Relaxed structures: CdS

One point defect at a time was put into strained CdS: Cd vacancy; S interstitial; Li interstitial. The perfect cell has 32 atoms. Its lattice was held, and the atoms relaxed.

CdS (I-4m2), under -0.5% of biaxial strain in the (001) plane, relaxed in PBE (VASP):
{"group": "I-4m2", "cell": {"a": 4.174, "c": 5.986}, "sites": [["Cd", "2a", 0, 0, 0], ["S", "2d", 0, 0.5, 0.75]]}

A neutral Cd vacancy in CdS (I-4m2), under -0.5% of biaxial strain in the (001) plane, 32-atom cell, spin-polarized, relaxed in PBE (VASP):
{"group": "I-42m", "cell": {"a": 11.805, "c": 11.971}, "sites": [["Cd", "2b", 0, 0, 0.5], ["Cd", "4c", 0, 0.5, 0], ["Cd", "8i", 0.2457, 0.2457, 0.0028], ["Cd", "16j", 0.0029, 0.2465, 0.247], ["S", "8i", 0.1208, 0.1208, 0.1221], ["S", "8i", 0.1259, 0.1259, 0.6247], ["S", "16j", 0.1254, 0.3746, 0.8745]]}

A neutral S interstitial in CdS (I-4m2), under -0.5% of biaxial strain in the (001) plane, 32-atom cell, relaxed in PBE (VASP):
{"group": "C2", "cell": {"a": 16.813, "b": 11.805, "c": 11.805, "beta": 134.6}, "sites": [["Cd", "4c", 0.1164, 0.133, 0.4874], ["Cd", "4c", 0.1207, 0.6167, 0.9996], ["Cd", "4c", 0.1214, 0.8735, 0.7476], ["Cd", "4c", 0.1225, 0.6213, 0.4996], ["Cd", "4c", 0.1236, 0.3682, 0.7586], ["Cd", "4c", 0.1246, 0.8716, 0.2441], ["Cd", "4c", 0.1419, 0.1059, 0.0071], ["Cd", "4c", 0.156, 0.3891, 0.2899], ["S", "2a", 0, 0.7458, 0], ["S", "2b", 0, 0.2559, 0.5], ["S", "2b", 0, 0.748, 0.5], ["S", "4c", 0.0026, 0.998, 0.2489], ["S", "4c", 0.0058, 0.4951, 0.2525], ["S", "4c", 0.0781, 0.2848, 0.0392], ["S", "4c", 0.233, 0.0118, 0.7363], ["S", "4c", 0.2392, 0.746, 0.9931], ["S", "4c", 0.2418, 0.49, 0.7421], ["S", "4c", 0.2429, 0.7452, 0.4897]]}

A neutral Li interstitial in CdS (I-4m2), under -0.5% of biaxial strain in the (001) plane, 32-atom cell, relaxed in PBE (VASP):
{"group": "I-42m", "cell": {"a": 11.805, "c": 11.971}, "sites": [["Cd", "4d", 0, 0.5, 0.25], ["Cd", "4e", 0, 0, 0.2593], ["Cd", "8f", 0, 0.2608, 0], ["Cd", "8g", 0, 0.2497, 0.5], ["Cd", "8i", 0.2487, 0.2487, 0.7513], ["Li", "2a", 0, 0, 0], ["S", "8i", 0.121, 0.121, 0.8795], ["S", "8i", 0.127, 0.127, 0.3762], ["S", "16j", 0.1233, 0.3727, 0.6271]]}
